Relaxed structures: NaBi

The outermost plane of Na on both faces of a (110) film of NaBi was replaced by Li, Rb or Pb. The film has 6 atoms in its cell. They relaxed, at the in-plane lattice that an earlier step gave it.

A (110) film of NaBi, about 7 Å thick ({100} on the underlying cubic axes), relaxed in PBE (VASP):
6
Lattice="4.8705 0 0 0 4.8849 0 0 0 17.8715" pbc="T T F"
Na 2.435 0 6.194
Bi 0 2.442 6.591
Bi 0 0 8.936
Na 2.435 2.442 8.936
Bi 0 2.442 11.28
Na 2.435 0 11.678

A (110) film of NaBi, about 7 Å thick ({100} on the underlying cubic axes), with Li for the outermost Na, relaxed in PBE (VASP):
6
Lattice="4.8705 0 0 0 4.8849 0 0 0 18.4823" pbc="T T F"
Bi 0 2.442 6.885
Li 2.435 0 6.959
Bi 0 0 9.241
Na 2.435 2.442 9.241
Li 2.435 0 11.523
Bi 0 2.442 11.597

A (110) film of NaBi, about 7 Å thick ({100} on the underlying cubic axes), with Rb for the outermost Na, relaxed in PBE (VASP):
6
Lattice="4.8705 0 0 0 4.8849 0 0 0 18.4823" pbc="T T F"
Rb 2.435 0 5.628
Bi 0 2.442 6.982
Bi 0 0 9.241
Na 2.435 2.442 9.241
Bi 0 2.442 11.5
Rb 2.435 0 12.855

A (110) film of NaBi, about 7 Å thick ({100} on the underlying cubic axes), with Pb for the outermost Na, relaxed in PBE (VASP):
6
Lattice="4.8705 0 0 0 4.8849 0 0 0 18.4823" pbc="T T F"
Pb 2.435 0 6.693
Bi 0 2.442 6.81
Bi 0 0 9.241
Na 2.435 2.442 9.241
Bi 0 2.442 11.672
Pb 2.435 0 11.789
